Relaxed structures from a DFT study of Mg on Zn's site in ZnSe (F-43m)

They can include metastable forms and reference structures, such as a clean host or a free molecule. Learned potentials proposed many of the starting structures, and made any amorphous part.

A periodic cell (MgSe27Zn26), relaxed in r2SCAN with forces of up to 0.11 eV/Å left:
54
Lattice="-8.4998 0 8.4998 0 8.4998 8.4998 -8.4998 8.4998 0" pbc="T T T"
Zn -2.847 0.008 2.848
Zn -5.666 2.837 2.835
Zn -8.495 5.654 2.849
Se -4.247 4.247 4.25
Se -7.081 7.081 4.252
Se -9.916 9.916 4.251
Zn -5.65 0.006 5.65
Zn -2.833 2.838 5.667
Zn -8.499 2.851 5.654
Zn -11.332 5.673 5.667
Zn -5.665 5.67 5.665
Zn -8.501 8.505 5.666
Se -7.081 4.251 7.083
Se -9.914 7.08 7.084
Se -4.25 7.08 7.084
Se -12.748 9.915 7.083
Se -7.082 9.914 7.083
Se -9.915 12.747 7.084
Zn -11.347 2.852 8.502
Zn -5.654 2.852 8.497
Zn -14.15 5.657 8.5
Zn -8.501 5.67 8.501
Zn -2.848 5.657 8.498
Zn -11.333 8.504 8.499
Zn -5.667 8.505 8.5
Zn -8.5 11.336 8.499
Mg -8.499 16.993 8.502
Se -9.917 4.249 9.92
Se -12.748 7.082 9.918
Se -7.082 7.081 9.916
Se -9.915 9.914 9.917
Se -4.25 9.915 9.919
Se -12.75 12.748 9.922
Se -7.081 12.746 9.917
Se -15.534 9.966 9.965
Se -9.969 15.529 9.972
Zn -8.501 2.852 11.346
Zn -11.333 5.673 11.333
Zn -5.669 5.671 11.332
Zn -14.153 8.505 11.346
Zn -8.5 8.503 11.332
Zn -11.333 11.337 11.331
Se -7.082 9.914 12.749
Se -12.748 15.576 12.748
Se -9.916 7.081 12.751
Se -12.749 9.921 12.751
Se -15.578 12.747 12.75
Se -9.921 12.746 12.751
Zn -8.5 5.658 14.153
Zn -11.347 8.505 14.154
Zn -14.168 11.338 14.167
Se -9.963 9.965 15.537
Se -15.529 15.533 15.532
Se -12.747 12.746 15.578

A periodic cell (MgSe27Zn26, charge +2), relaxed in r2SCAN with forces of up to 0.12 eV/Å left:
54
Lattice="-8.4998 0 8.4998 0 8.4998 8.4998 -8.4998 8.4998 0" pbc="T T T"
Zn -2.81 2.943 0.175
Zn -0.175 2.957 2.816
Zn -5.643 2.839 2.859
Zn -5.457 8.222 3.043
Se -4.251 4.306 4.249
Se -7.164 7.098 4.216
Se -9.941 9.931 4.215
Zn -3.077 8.216 5.422
Zn -2.86 2.845 5.637
Zn -5.625 5.786 5.621
Zn -8.486 14.03 5.615
Zn -8.332 2.939 5.692
Zn -11.328 5.661 5.672
Zn -8.54 8.566 5.665
Zn -5.706 11.317 5.702
Se -7.048 4.467 7.039
Se -9.949 7.128 7.051
Se -12.785 9.932 7.055
Se -7.09 9.9 7.09
Se -9.925 12.711 7.075
Se -4.216 7.101 7.158
Zn -5.681 2.959 8.32
Zn -8.501 5.823 8.498
Zn -11.336 8.568 8.457
Zn -5.667 8.565 8.536
Zn -8.501 11.325 8.498
Zn -11.384 14.031 8.516
Zn -5.612 14.021 8.479
Mg -8.479 16.407 8.52
Se -16.122 10.191 9.372
Se -12.784 7.099 9.834
Se -7.053 7.128 9.947
Se -9.911 9.9 9.908
Se -4.215 9.925 9.943
Se -12.827 12.651 9.929
Se -7.074 12.708 9.925
Se -9.958 4.468 9.953
Se -10.057 15.369 10.063
Zn -5.673 5.666 11.325
Zn -8.465 8.564 11.332
Zn -11.298 11.318 11.293
Zn -11.38 5.786 11.374
Zn -8.519 14.02 11.388
Zn -11.369 16.986 11.37
Se -12.763 9.919 12.736
Se -15.569 12.652 12.673
Se -9.842 7.1 12.782
Se -7.06 9.925 12.785
Se -9.932 12.641 12.833
Se -12.748 15.538 12.751
Zn -14.13 16.986 14.128
Se -15.437 15.369 15.441
Se -12.666 12.64 15.569
Se -9.355 10.168 16.15

A periodic cell (MgSe64Zn63), relaxed in r2SCAN:
128
Lattice="-11.333 0 11.333 0 11.333 11.333 -11.333 11.333 0" pbc="T T T"
Zn -5.666 5.667 0.005
Zn -2.85 -0.001 2.85
Zn -5.668 2.836 2.834
Zn -8.499 5.668 2.834
Zn -5.666 8.502 2.834
Zn -11.336 8.483 2.852
Se -9.915 9.914 4.249
Se -12.751 12.749 4.249
Se -4.25 4.249 4.25
Se -7.083 7.082 4.25
Zn -5.667 0.006 5.666
Zn -8.5 2.836 5.666
Zn -2.834 2.836 5.667
Zn -11.329 5.667 5.668
Zn -5.668 5.669 5.667
Zn -0.005 5.668 5.666
Zn -14.167 8.5 5.666
Zn -8.5 8.502 5.667
Zn -2.834 8.502 5.666
Zn -11.334 11.335 5.665
Zn -5.667 11.331 5.667
Se -7.084 4.249 7.084
Se -9.916 7.082 7.084
Se -4.25 7.082 7.084
Se -12.75 9.914 7.082
Se -7.083 9.914 7.084
Se -15.583 12.749 7.084
Se -9.915 12.749 7.082
Se -12.75 15.582 7.084
Zn -8.483 0 8.482
Zn -5.666 2.836 8.499
Zn -11.337 2.85 8.486
Zn -14.168 5.667 8.498
Zn -8.5 5.67 8.5
Zn -2.834 5.669 8.5
Zn -17 8.499 8.498
Zn -11.334 8.501 8.5
Zn -5.668 8.502 8.5
Zn -14.167 11.334 8.499
Zn -8.5 11.336 8.5
Zn -11.333 14.168 8.5
Se -9.916 4.247 9.915
Se -12.751 7.08 9.916
Se -7.083 7.082 9.916
Se -15.585 9.914 9.916
Se -9.916 9.915 9.917
Se -4.249 9.914 9.916
Se -12.749 12.748 9.917
Se -7.081 12.749 9.916
Se -18.418 12.75 9.915
Se -15.582 15.581 9.916
Se -9.916 15.583 9.916
Se -12.751 18.417 9.917
Zn -14.182 2.852 11.331
Zn -8.486 2.852 11.335
Zn -11.333 5.668 11.332
Zn -5.668 5.668 11.328
Zn -19.814 8.485 11.33
Zn -14.167 8.502 11.332
Zn -8.5 8.502 11.334
Zn -2.852 8.485 11.337
Zn -17.001 11.336 11.332
Zn -11.333 11.335 11.333
Zn -5.666 11.335 11.334
Zn -14.167 14.168 11.334
Zn -8.5 14.168 11.332
Zn -11.333 17.003 11.333
Mg -11.332 22.662 11.334
Se -12.75 4.249 12.75
Se -15.583 7.082 12.751
Se -9.915 7.08 12.751
Se -18.416 9.914 12.751
Se -12.75 9.915 12.75
Se -7.082 9.914 12.751
Se -15.585 12.749 12.75
Se -9.916 12.748 12.751
Se -4.249 12.749 12.752
Se -21.206 12.792 12.794
Se -18.406 15.591 12.751
Se -12.75 15.583 12.751
Se -7.083 15.581 12.751
Se -15.594 18.402 12.751
Se -9.915 18.416 12.751
Se -12.793 21.203 12.795
Zn -11.331 2.852 14.181
Zn -14.167 5.67 14.167
Zn -8.499 5.668 14.167
Zn -11.332 8.502 14.166
Zn -5.667 8.5 14.167
Zn -19.817 11.338 14.182
Zn -14.167 11.336 14.166
Zn -8.5 11.334 14.167
Zn -17 14.169 14.168
Zn -11.334 14.168 14.167
Zn -14.168 17.001 14.168
Se -12.75 7.083 15.583
Se -15.583 9.914 15.583
Se -9.916 9.914 15.586
Se -18.405 12.749 15.594
Se -12.75 12.749 15.585
Se -7.083 12.749 15.583
Se -21.248 15.592 15.594
Se -15.582 15.581 15.583
Se -9.915 15.581 15.583
Se -18.416 18.414 15.583
Se -12.75 18.401 15.595
Se -15.594 21.246 15.595
Zn -8.499 8.5 16.999
Zn -11.333 11.336 17.001
Zn -19.832 14.169 16.999
Zn -14.168 14.169 17
Zn -17 17.001 16.999
Se -12.75 9.915 18.418
Se -15.593 12.749 18.407
Se -9.915 12.75 18.418
Se -18.416 15.581 18.417
Se -12.75 15.59 18.407
Se -21.248 18.403 18.405
Se -15.582 18.414 18.417
Se -18.405 21.246 18.406
Zn -11.331 8.485 19.815
Zn -14.183 11.338 19.817
Zn -16.999 14.169 19.832
Zn -19.832 17.001 19.831
Se -12.794 12.791 21.208
Se -15.593 15.591 21.249
Se -18.404 18.402 21.249
Se -21.204 21.202 21.205

A periodic cell (MgSe27Zn26), relaxed in HSE06:
54
Lattice="-8.4998 0 8.4998 0 8.4998 8.4998 -8.4998 8.4998 0" pbc="T T T"
Zn -2.842 0.004 2.842
Zn -5.667 2.838 2.832
Zn -8.5 5.661 2.844
Se -7.081 7.081 4.248
Se -9.916 9.913 4.25
Se -4.25 4.248 4.252
Zn -5.658 0.005 5.657
Zn -8.501 2.844 5.66
Zn -2.831 2.839 5.667
Zn -11.331 5.671 5.667
Zn -5.667 5.673 5.667
Zn -8.499 8.504 5.665
Se -7.081 4.246 7.082
Se -9.916 7.082 7.085
Se -4.246 7.081 7.083
Se -12.75 9.916 7.082
Se -7.083 9.913 7.085
Se -9.916 12.751 7.085
Zn -11.34 2.847 8.5
Zn -5.66 2.845 8.499
Zn -14.155 5.662 8.499
Zn -8.499 5.67 8.498
Zn -2.844 5.663 8.502
Zn -11.335 8.505 8.499
Zn -5.665 8.504 8.5
Zn -8.5 11.339 8.5
Mg -8.498 16.993 8.502
Se -9.916 4.248 9.918
Se -12.75 7.08 9.918
Se -7.084 7.082 9.917
Se -15.551 9.949 9.949
Se -9.915 9.913 9.916
Se -4.247 9.914 9.918
Se -12.75 12.744 9.918
Se -7.081 12.75 9.917
Se -9.95 15.547 9.952
Zn -8.5 2.847 11.341
Zn -11.333 5.672 11.334
Zn -5.667 5.672 11.331
Zn -14.158 8.507 11.34
Zn -8.5 8.506 11.335
Zn -11.332 11.336 11.332
Se -15.581 12.747 12.75
Se -9.916 7.081 12.752
Se -12.749 9.916 12.751
Se -7.081 9.916 12.752
Se -9.915 12.745 12.751
Se -12.749 15.581 12.752
Zn -8.499 5.662 14.156
Zn -11.34 8.508 14.159
Zn -14.167 11.337 14.167
Se -15.546 15.546 15.548
Se -9.947 9.946 15.555
Se -12.748 12.747 15.583

A periodic cell (MgSe27Zn26, charge +2), relaxed in HSE06:
54
Lattice="-8.4998 0 8.4998 0 8.4998 8.4998 -8.4998 8.4998 0" pbc="T T T"
Zn -2.82 2.941 0.178
Zn -0.178 2.954 2.828
Zn -5.641 2.845 2.86
Zn -5.456 8.219 3.045
Se -4.251 4.314 4.248
Se -7.17 7.096 4.222
Se -9.945 9.929 4.223
Zn -3.073 8.216 5.427
Zn -2.862 2.851 5.636
Zn -5.633 5.78 5.628
Zn -8.49 14.029 5.615
Zn -8.327 2.938 5.682
Zn -11.325 5.661 5.674
Zn -8.538 8.567 5.668
Zn -5.708 11.316 5.703
Se -9.95 7.132 7.049
Se -7.06 4.458 7.053
Se -12.777 9.928 7.053
Se -7.094 9.904 7.092
Se -9.924 12.707 7.075
Se -4.225 7.1 7.164
Se -9.335 1.688 7.67
Zn -5.671 2.956 8.317
Zn -8.502 5.83 8.498
Zn -11.332 8.568 8.46
Zn -5.673 8.566 8.534
Zn -8.501 11.326 8.498
Zn -11.383 14.029 8.511
Zn -5.611 14.016 8.482
Mg -8.478 16.397 8.522
Se -7.647 1.715 9.348
Se -12.779 7.098 9.828
Se -9.945 4.457 9.942
Se -7.052 7.129 9.947
Se -9.908 9.904 9.906
Se -4.223 9.923 9.945
Se -12.823 12.658 9.931
Se -7.074 12.704 9.925
Se -10.066 15.362 10.072
Zn -5.676 5.666 11.324
Zn -8.466 8.565 11.326
Zn -11.297 11.317 11.291
Zn -11.372 5.78 11.365
Zn -8.516 14.016 11.389
Zn -11.371 16.986 11.373
Se -12.762 9.925 12.737
Se -15.567 12.658 12.678
Se -9.837 7.099 12.774
Se -7.057 9.923 12.776
Se -9.934 12.645 12.829
Se -12.748 15.532 12.751
Zn -14.128 16.986 14.126
Se -15.428 15.362 15.433
Se -12.67 12.644 15.565

A periodic cell (MgSe27Zn26, charge +2), relaxed in DD-RSH-CAM:
54
Lattice="-8.4998 0 8.4998 0 8.4998 8.4998 -8.4998 8.4998 0" pbc="T T T"
Zn -2.812 2.933 0.178
Zn -0.178 2.947 2.819
Zn -5.639 2.847 2.861
Zn -5.48 8.252 3.02
Se -4.252 4.321 4.248
Se -7.174 7.107 4.214
Se -9.945 9.932 4.219
Zn -3.049 8.25 5.45
Zn -2.863 2.853 5.636
Zn -5.629 5.796 5.625
Zn -8.486 14.027 5.609
Zn -8.327 2.93 5.689
Zn -11.325 5.659 5.675
Zn -8.54 8.566 5.667
Zn -5.706 11.317 5.701
Se -7.054 4.467 7.045
Se -9.95 7.13 7.05
Se -12.781 9.932 7.052
Se -7.093 9.903 7.091
Se -9.925 12.715 7.075
Se -4.216 7.11 7.167
Zn -5.68 2.949 8.317
Zn -8.502 5.824 8.498
Zn -11.333 8.566 8.459
Zn -5.671 8.565 8.536
Zn -8.501 11.327 8.498
Zn -11.39 14.027 8.515
Zn -5.604 14.014 8.478
Mg -8.476 16.376 8.523
Se -16.14 10.169 9.354
Se -12.787 7.108 9.824
Se -9.952 4.467 9.948
Se -7.053 7.129 9.947
Se -9.909 9.903 9.906
Se -4.22 9.925 9.946
Se -12.83 12.649 9.932
Se -7.074 12.711 9.925
Se -10.058 15.366 10.065
Zn -5.676 5.664 11.324
Zn -8.465 8.564 11.328
Zn -11.299 11.316 11.293
Zn -11.376 5.796 11.369
Zn -8.519 14.013 11.396
Zn -11.368 16.983 11.37
Se -12.763 9.928 12.736
Se -15.566 12.65 12.67
Se -9.834 7.109 12.783
Se -7.056 9.926 12.78
Se -9.936 12.637 12.836
Se -12.748 15.532 12.751
Zn -14.131 16.983 14.129
Se -15.435 15.366 15.44
Se -12.662 12.636 15.564
Se -9.339 10.143 16.165

A periodic cell (MgSe27Zn26), relaxed in DD-RSH-CAM:
54
Lattice="-8.4998 0 8.4998 0 8.4998 8.4998 -8.4998 8.4998 0" pbc="T T T"
Zn -2.844 0.006 2.844
Zn -5.666 2.838 2.834
Zn -8.498 5.659 2.844
Se -4.248 4.249 4.25
Se -7.082 7.082 4.251
Se -9.916 9.916 4.251
Zn -5.655 0.006 5.655
Zn -8.499 2.845 5.659
Zn -2.833 2.838 5.667
Zn -11.331 5.672 5.668
Zn -5.666 5.671 5.666
Zn -8.5 8.504 5.666
Zn -5.668 11.336 5.668
Se -7.082 4.25 7.083
Se -9.915 7.082 7.084
Se -4.25 7.082 7.084
Se -12.748 9.916 7.083
Se -7.083 9.914 7.085
Se -9.915 12.748 7.084
Zn -11.341 2.846 8.501
Zn -5.658 2.847 8.498
Zn -14.155 5.66 8.5
Zn -8.5 5.67 8.5
Zn -2.844 5.66 8.499
Zn -11.333 8.504 8.499
Zn -5.666 8.505 8.5
Zn -8.5 11.337 8.5
Mg -8.498 16.99 8.502
Se -9.916 4.25 9.918
Se -12.748 7.082 9.917
Se -7.083 7.082 9.916
Se -15.553 9.947 9.946
Se -9.915 9.914 9.916
Se -4.25 9.916 9.918
Se -12.75 12.747 9.921
Se -7.081 12.748 9.917
Se -9.951 15.547 9.953
Zn -8.501 2.847 11.341
Zn -11.333 5.672 11.334
Zn -5.668 5.672 11.331
Zn -14.158 8.505 11.341
Zn -8.499 8.504 11.333
Zn -11.332 11.335 11.331
Se -7.082 9.916 12.75
Se -15.578 12.747 12.75
Se -12.749 15.576 12.75
Se -9.916 7.082 12.751
Se -12.748 9.919 12.751
Se -9.92 12.746 12.751
Zn -8.5 5.661 14.156
Zn -11.341 8.505 14.159
Se -15.546 15.549 15.548
Se -9.944 9.945 15.557
Se -12.747 12.747 15.579
